ZnAg2Mn2O6 (R-3)

This crystal was modelled from MgAg2Mn2O6 (R-3) by replacing Mg by Zn.

The geometry is from HSE06 (VASP, 520 eV cutoff) under symmetry constraints. Single-point runs followed with rSCAN (VASP). Values from r2SCAN (VASP) and the machine-learned potential PET-OMat-S follow a separate relaxation.

Computing times, on virtual CPUs of a shared AMD EPYC server
Method | k-points | One run
HSE06 (VASP) | 3×3×3 | not given
r2SCAN (VASP) | 7×7×7 | not given
rSCAN (VASP) | 7×7×7 | not given
MVS (VASP) | 7×7×7 | not given
HSE12s (VASP) | 3×3×3 | not given
PET-OMat-S | n/a | under 1 s on 1 CPU
PBEsol+DMFT (w2dynamics) | 8×8×8 | 10 min on 8 CPUs
One run is the wall time to compute the 11-atom cell from scratch, at fixed geometry with those k-points, plus any analysis of its bands, orbitals and charges, which differs between methods. Semilocal runs correct the energies, forces and stresses of HSE06 (VASP) and HSE12s (VASP) for a coarse k-mesh, and a single run's time leaves them out. DMFT's k-points and times are for primitive cells, which can have fewer atoms, and one run covers its bands and all the iterations of its loop.

A machine-learned potential finds that this structure, once disturbed, distorts and gains at least 69 meV per atom. The formation energy's elemental references include antiferromagnetic fcc Mn. The HSE06 k-mesh is coarse, which can put its gap about 0.05 eV off. Bulk ZnAg2Mn2O6 was computed with parallel spins. At its relaxed geometry under PBEsol, one antiparallel start ends about 15 meV per magnetic atom higher, and no other order was tried.

The crystal is trigonal (R-3). Its primitive cell in POSCAR format:
ZnAg2Mn2O6
1.0
-5.0457 0 0
2.5228 -4.3697 0
2.5228 1.4566 5.8248
O Zn Mn Ag
6 1 2 2
Direct
0.7525 0.0525 0.1752
0.2475 0.9475 0.8248
0.4752 0.4227 0.1752
0.5248 0.5773 0.8248
0.1227 0.7 0.1752
0.8773 0.3 0.8248
0 0 0
0.3271 0.6636 0.9906
0.6729 0.3365 0.0094
0.6747 0.8374 0.5121
0.3253 0.1626 0.4879

At 0 K, PET-OMat-S finds it unstable against strain.

Band gap (eV): HSE06 gives 2.54, r2SCAN gives 1.50, rSCAN gives 1.56
Formation energy (eV/atom): HSE06 gives −1.169, r2SCAN gives −1.432
Spin moment per atom (μB): HSE06 gives 0.55, r2SCAN gives 0.55, rSCAN gives 0.55
Volume per atom (Å³): HSE06 gives 11.68, r2SCAN gives 11.55, PET-OMat-S gives 12.11
Harmonic-mean electron mass (m_e): r2SCAN gives 1.664
Harmonic-mean hole mass (m_e): r2SCAN gives 1.69

Dynamical mean-field theory (PBEsol+DMFT in w2dynamics; U = 6.8 eV and J = 0.76 eV on Mn d; a static U of 8 eV on O p) describes the paramagnet at 600 K. Such results depend on U and J, and a gap is typically 0.6 eV off. The paramagnet is an insulator, whose states are 9% Mn d just below the gap and 78% just above. It has a gap of about 2.1 eV and unscreened d moments of up to 3.0 μB.